InGa2Se4 (Pm)

This crystal was modelled from In3S4 (R-3m) by replacing 66.7% of the In by Ga in an ordered pattern, then replacing S by Se.

How was it computed?
We optimised the atoms and lattice with plane-wave r2SCAN+D3(BJ) in VASP, keeping the symmetry. For comparison we relaxed it with rev-vdW-DF2 (Quantum ESPRESSO).

Computing times, on virtual CPUs of a shared Intel Xeon server
Method | k-points | One run
r2SCAN+D3(BJ) (VASP) | 8×5×3 | not given
r2SCAN+D3(BJ) (GPAW) | 8×5×3 | 6 min on 8 CPUs
rev-vdW-DF2 (Quantum ESPRESSO) | 8×5×3 | not given
One run is the wall time to compute the 14-atom cell from scratch, at fixed geometry with those k-points, plus any analysis of its bands, orbitals and charges, which differs between methods.

The density of states is a broadened average over interpolated bands, and can be 20% or more from the value at the Fermi level itself.

Where are the atoms?
data_InGa2Se4
_symmetry_space_group_name_H-M 'Pm'
_symmetry_Int_Tables_number 6
_cell_length_a 6.758
_cell_length_b 3.778
_cell_length_c 12.926
_cell_angle_alpha 90
_cell_angle_beta 98.26
_cell_angle_gamma 90
loop_
_atom_site_label
_atom_site_fract_x
_atom_site_fract_y
_atom_site_fract_z
Se1 0.9116 0 0.6293
Se2 0.4109 0.5 0.6284
Se3 0.1578 0 0.3928
Se4 0.6699 0.5 0.3726
Se5 0.6263 0 0.1022
Se6 0.1393 0.5 0.1394
Se7 0.2533 0 0.8729
Se8 0.7448 0.5 0.8701
In1 0.9648 0 0.998
Ga1 0.4703 0.5 0.9821
Ga2 0.1123 0.5 0.7222
Ga3 0.6118 0 0.7174
Ga4 0.981 0.5 0.302
In2 0.4457 0 0.2705

What does the calculation predict?
Method | Formation energy (eV/atom) | Volume per atom (Å³) | Density of states within 0.4 eV of E_F (states/eV per atom)
r2SCAN+D3(BJ) | −0.577 | 23.33 | 0.16
rev-vdW-DF2 | −0.486 | 23.75 | 0.19

It has no band gap in r2SCAN+D3(BJ), and the states at the Fermi level are mainly Se p and Ga s.